Relaxed structures: Ga5N2P2As

A uniaxial stress strained Ga5N2P2As along [010]. Positive strain is tensile. Indices refer to the conventional cell of the ordered crystal (Imm2). On the tetragonal axes of the simpler crystal in which P and As aren't told apart, [010] is of the type <100>. The atoms and the rest of the lattice relaxed, so that the only stress is the imposed one.

Ga5N2P2As (Imm2), relaxed in r2SCAN (VASP):
{"group": "Imm2", "cell": {"a": 3.652, "b": 3.652, "c": 24.971}, "sites": [["As", "2a", 0, 0, 0.5649], ["Ga", "2b", 0, 0.5, 0.0044], ["Ga", "2b", 0, 0.5, 0.2017], ["Ga", "2b", 0, 0.5, 0.3907], ["Ga", "2b", 0, 0.5, 0.6258], ["Ga", "2b", 0, 0.5, 0.7774], ["N", "2a", 0, 0, 0.1655], ["N", "2a", 0, 0, 0.7378], ["P", "2a", 0, 0, 0.3341], ["P", "2a", 0, 0, 0.9476]]}

Ga5N2P2As (Imm2), relaxed in PBEsol (VASP):
{"group": "Imm2", "cell": {"a": 3.645, "b": 3.646, "c": 24.907}, "sites": [["As", "2b", 0, 0.5, 0.5651], ["Ga", "2a", 0, 0, 0.0044], ["Ga", "2a", 0, 0, 0.2017], ["Ga", "2a", 0, 0, 0.3905], ["Ga", "2a", 0, 0, 0.6263], ["Ga", "2a", 0, 0, 0.777], ["N", "2b", 0, 0.5, 0.1658], ["N", "2b", 0, 0.5, 0.7376], ["P", "2b", 0, 0.5, 0.3339], ["P", "2b", 0, 0.5, 0.9475]]}

Ga5N2P2As (Imm2), -2% uniaxial strain along [010], relaxed in r2SCAN (VASP):
{"group": "Imm2", "cell": {"a": 3.58, "b": 3.654, "c": 25.219}, "sites": [["As", "2b", 0, 0.5, 0.9357], ["Ga", "2a", 0, 0, 0.2219], ["Ga", "2a", 0, 0, 0.3744], ["Ga", "2a", 0, 0, 0.6088], ["Ga", "2a", 0, 0, 0.7982], ["Ga", "2a", 0, 0, 0.9954], ["N", "2b", 0, 0.5, 0.3351], ["N", "2b", 0, 0.5, 0.762], ["P", "2b", 0, 0.5, 0.1658], ["P", "2b", 0, 0.5, 0.5526]]}

Ga5N2P2As (Imm2), -2% uniaxial strain along [010], relaxed in PBEsol (VASP):
{"group": "Imm2", "cell": {"a": 3.573, "b": 3.648, "c": 25.169}, "sites": [["As", "2b", 0, 0.5, 0.9356], ["Ga", "2a", 0, 0, 0.2222], ["Ga", "2a", 0, 0, 0.3739], ["Ga", "2a", 0, 0, 0.6089], ["Ga", "2a", 0, 0, 0.7981], ["Ga", "2a", 0, 0, 0.9954], ["N", "2b", 0, 0.5, 0.3349], ["N", "2b", 0, 0.5, 0.7622], ["P", "2b", 0, 0.5, 0.166], ["P", "2b", 0, 0.5, 0.5527]]}

Ga5N2P2As (Imm2), -1% uniaxial strain along [010], relaxed in r2SCAN (VASP):
{"group": "Imm2", "cell": {"a": 3.616, "b": 3.653, "c": 25.092}, "sites": [["As", "2b", 0, 0.5, 0.9354], ["Ga", "2a", 0, 0, 0.2223], ["Ga", "2a", 0, 0, 0.3743], ["Ga", "2a", 0, 0, 0.609], ["Ga", "2a", 0, 0, 0.7982], ["Ga", "2a", 0, 0, 0.9955], ["N", "2b", 0, 0.5, 0.3348], ["N", "2b", 0, 0.5, 0.7621], ["P", "2b", 0, 0.5, 0.1658], ["P", "2b", 0, 0.5, 0.5525]]}

Ga5N2P2As (Imm2), -1% uniaxial strain along [010], relaxed in PBEsol (VASP):
{"group": "Imm2", "cell": {"a": 3.61, "b": 3.646, "c": 25.036}, "sites": [["As", "2b", 0, 0.5, 0.9352], ["Ga", "2a", 0, 0, 0.2226], ["Ga", "2a", 0, 0, 0.3738], ["Ga", "2a", 0, 0, 0.6092], ["Ga", "2a", 0, 0, 0.7982], ["Ga", "2a", 0, 0, 0.9955], ["N", "2b", 0, 0.5, 0.3345], ["N", "2b", 0, 0.5, 0.7623], ["P", "2b", 0, 0.5, 0.1661], ["P", "2b", 0, 0.5, 0.5526]]}

Ga5N2P2As (Imm2), +1% uniaxial strain along [010], relaxed in r2SCAN (VASP):
{"group": "Imm2", "cell": {"a": 3.651, "b": 3.689, "c": 24.837}, "sites": [["As", "2a", 0, 0, 0.5653], ["Ga", "2b", 0, 0.5, 0.0043], ["Ga", "2b", 0, 0.5, 0.2016], ["Ga", "2b", 0, 0.5, 0.3904], ["Ga", "2b", 0, 0.5, 0.6259], ["Ga", "2b", 0, 0.5, 0.777], ["N", "2a", 0, 0, 0.1659], ["N", "2a", 0, 0, 0.7377], ["P", "2a", 0, 0, 0.3341], ["P", "2a", 0, 0, 0.9478]]}

Ga5N2P2As (Imm2), +1% uniaxial strain along [010], relaxed in PBEsol (VASP):
{"group": "Imm2", "cell": {"a": 3.644, "b": 3.682, "c": 24.775}, "sites": [["As", "2b", 0, 0.5, 0.5655], ["Ga", "2a", 0, 0, 0.0043], ["Ga", "2a", 0, 0, 0.2017], ["Ga", "2a", 0, 0, 0.3902], ["Ga", "2a", 0, 0, 0.6265], ["Ga", "2a", 0, 0, 0.7766], ["N", "2b", 0, 0.5, 0.1662], ["N", "2b", 0, 0.5, 0.7375], ["P", "2b", 0, 0.5, 0.3339], ["P", "2b", 0, 0.5, 0.9477]]}

Ga5N2P2As (Imm2), +2% uniaxial strain along [010], relaxed in r2SCAN (VASP):
{"group": "Imm2", "cell": {"a": 3.65, "b": 3.726, "c": 24.714}, "sites": [["As", "2a", 0, 0, 0.5656], ["Ga", "2b", 0, 0.5, 0.0042], ["Ga", "2b", 0, 0.5, 0.2016], ["Ga", "2b", 0, 0.5, 0.3901], ["Ga", "2b", 0, 0.5, 0.6261], ["Ga", "2b", 0, 0.5, 0.7766], ["N", "2a", 0, 0, 0.1662], ["N", "2a", 0, 0, 0.7376], ["P", "2a", 0, 0, 0.3341], ["P", "2a", 0, 0, 0.9479]]}

Ga5N2P2As (Imm2), +2% uniaxial strain along [010], relaxed in PBEsol (VASP):
{"group": "Imm2", "cell": {"a": 3.642, "b": 3.719, "c": 24.643}, "sites": [["As", "2a", 0, 0, 0.5658], ["Ga", "2b", 0, 0.5, 0.0041], ["Ga", "2b", 0, 0.5, 0.2016], ["Ga", "2b", 0, 0.5, 0.3899], ["Ga", "2b", 0, 0.5, 0.6266], ["Ga", "2b", 0, 0.5, 0.7762], ["N", "2a", 0, 0, 0.1666], ["N", "2a", 0, 0, 0.7374], ["P", "2a", 0, 0, 0.3339], ["P", "2a", 0, 0, 0.9478]]}

Ga5N2P2As (Imm2), +2% uniaxial strain along [010], other dimensions held, relaxed in r2SCAN (VASP):
{"group": "Imm2", "cell": {"a": 3.652, "b": 3.726, "c": 24.969}, "sites": [["As", "2a", 0, 0, 0.5653], ["Ga", "2b", 0, 0.5, 0.0041], ["Ga", "2b", 0, 0.5, 0.2017], ["Ga", "2b", 0, 0.5, 0.3903], ["Ga", "2b", 0, 0.5, 0.6257], ["Ga", "2b", 0, 0.5, 0.777], ["N", "2a", 0, 0, 0.1659], ["N", "2a", 0, 0, 0.7379], ["P", "2a", 0, 0, 0.3343], ["P", "2a", 0, 0, 0.9479]]}

Ga5N2P2As (Imm2), +2% uniaxial strain along [010], other dimensions held, relaxed in PBEsol (VASP):
{"group": "Imm2", "cell": {"a": 3.645, "b": 3.719, "c": 24.906}, "sites": [["As", "2b", 0, 0.5, 0.5656], ["Ga", "2a", 0, 0, 0.0041], ["Ga", "2a", 0, 0, 0.2017], ["Ga", "2a", 0, 0, 0.3901], ["Ga", "2a", 0, 0, 0.6262], ["Ga", "2a", 0, 0, 0.7766], ["N", "2b", 0, 0.5, 0.1662], ["N", "2b", 0, 0.5, 0.7377], ["P", "2b", 0, 0.5, 0.3341], ["P", "2b", 0, 0.5, 0.9478]]}
